Relaxed structures: NaIrS2

In NaIrS2, every S atom was replaced by Se or Te. Each began in the structure of NaIrS2, and the atoms and the lattice relaxed within its symmetry.

NaIrS2 (R3m), relaxed in PBEsol (Quantum ESPRESSO):
{"group": "R3m", "cell": {"a": 3.63, "c": 18.868}, "sites": [["Ir", "3a", 0, 0, 0.8316], ["Na", "3a", 0, 0, 0], ["S", "3a", 0, 0, 0.2253], ["S", "3a", 0, 0, 0.4384]]}

NaIrS2 (R3m), relaxed in LDA (VASP):
{"group": "R3m", "cell": {"a": 3.617, "c": 18.56}, "sites": [["Ir", "3a", 0, 0, 0.8316], ["Na", "3a", 0, 0, 0.0002], ["S", "3a", 0, 0, 0.2263], ["S", "3a", 0, 0, 0.4373]]}

NaIrS2 (R3m), relaxed in BLYP (SIESTA):
{"group": "R3m", "cell": {"a": 3.727, "c": 19.396}, "sites": [["Ir", "3a", 0, 0, 0.1683], ["Na", "3a", 0, 0, 0.9999], ["S", "3a", 0, 0, 0.5632], ["S", "3a", 0, 0, 0.7732]]}

NaIrSe2 (R3m), relaxed in LDA (VASP):
{"group": "R3m", "cell": {"a": 3.785, "c": 19.491}, "sites": [["Ir", "3a", 0, 0, 0.1677], ["Na", "3a", 0, 0, 0.0012], ["Se", "3a", 0, 0, 0.563], ["Se", "3a", 0, 0, 0.7727]]}

NaIrTe2 (R3m), relaxed in PBEsol (Quantum ESPRESSO):
{"group": "R3m", "cell": {"a": 4.065, "c": 21.59}, "sites": [["Ir", "3a", 0, 0, 0.8334], ["Na", "3a", 0, 0, 0.9963], ["Te", "3a", 0, 0, 0.2262], ["Te", "3a", 0, 0, 0.4395]]}

NaIrTe2 (R3m), relaxed in LDA (VASP):
{"group": "R3m", "cell": {"a": 4.024, "c": 21.274}, "sites": [["Ir", "3a", 0, 0, 0.8334], ["Na", "3a", 0, 0, 0.9964], ["Te", "3a", 0, 0, 0.227], ["Te", "3a", 0, 0, 0.4387]]}

NaIrTe2 (R3m), relaxed in BLYP (SIESTA):
{"group": "R3m", "cell": {"a": 4.21, "c": 22.026}, "sites": [["Ir", "3a", 0, 0, 0.8341], ["Na", "3a", 0, 0, 0.9952], ["Te", "3a", 0, 0, 0.2284], ["Te", "3a", 0, 0, 0.4378]]}

NaIrSe2 (R3m), held on the lattice of NaIrS2, relaxed in r2SCAN (VASP):
{"group": "R3m", "cell": {"a": 3.639, "c": 18.984}, "sites": [["Ir", "3a", 0, 0, 0.168], ["Na", "3a", 0, 0, 0.0007], ["Se", "3a", 0, 0, 0.5689], ["Se", "3a", 0, 0, 0.7669]]}

NaIrSe2 (R3m), held on the lattice of NaIrS2, relaxed in PBEsol (Quantum ESPRESSO):
{"group": "R3m", "cell": {"a": 3.63, "c": 18.873}, "sites": [["Ir", "3a", 0, 0, 0.8318], ["Na", "3a", 0, 0, 0.9995], ["Se", "3a", 0, 0, 0.2321], ["Se", "3a", 0, 0, 0.432]]}

NaIrSe2 (R3m), held on the lattice of NaIrS2, relaxed in LDA (VASP):
{"group": "R3m", "cell": {"a": 3.619, "c": 18.532}, "sites": [["Ir", "3a", 0, 0, 0.1683], ["Na", "3a", 0, 0, 0.0003], ["Se", "3a", 0, 0, 0.5692], ["Se", "3a", 0, 0, 0.7668]]}
